Crystal record: TiGe3C4 (P3m1)

TiGe3C4 was derived from TiSi3C4 (P3m1; itself made from SiC by substitution) by replacing Si by Ge.

We optimised the atoms and lattice with plane-wave LDA in VASP, keeping the symmetry. We then ran rSCAN (GPAW) on the result. For comparison we relaxed it with the machine-learned potential PET-OMat-S.

Computing times, on virtual CPUs of a shared server
Method | k-points | One run
LDA (VASP) | 14×14×4 | not given
rSCAN (GPAW) | 14×14×4 | 7.7 min on 2 CPUs
PET-OMat-S | n/a | under 1 s on 1 CPU
One run is the wall time to compute the 8-atom cell from scratch, at fixed geometry with those k-points, plus any analysis of its bands, orbitals and charges, which differs between methods.

The formation energy's elemental references include diamond-cubic C.

Band gap (eV): LDA gives 1.02, rSCAN gives 1.23
Formation energy (eV/atom): LDA gives 0.304, PET-OMat-S gives 0.275
Volume per atom (Å³): LDA gives 11.93, PET-OMat-S gives 12.52
Bulk modulus (GPa): PET-OMat-S gives 160
Harmonic-mean electron mass (m_e): LDA gives 0.466
Harmonic-mean hole mass (m_e): LDA gives 0.53

In LDA the gap is indirect; the valence edge is mainly C p; the conduction edge is mainly Ti d. The tight-binding model GFN1-xTB disagrees on the harmonic-mean electron mass, giving 2.033 m_e.

At 0 K, PET-OMat-S finds no imaginary vibration in a supercell of 32 atoms. In LDA it is unstable against its elements.

{"space_group": "P3m1 (No. 156)", "abc_angstrom": [3.232, 3.232, 10.556], "angles": [90, 90, 120], "sites": [["C", "1c", 0.6667, 0.3333, 0.2524], ["C", "1b", 0.3333, 0.6667, 0.7458], ["C", "1a", 0, 0, 0.4995], ["C", "1a", 0, 0, 0.0039], ["Ge", "1c", 0.6667, 0.3333, 0.0629], ["Ge", "1b", 0.3333, 0.6667, 0.561], ["Ge", "1a", 0, 0, 0.3121], ["Ti", "1a", 0, 0, 0.8103]]}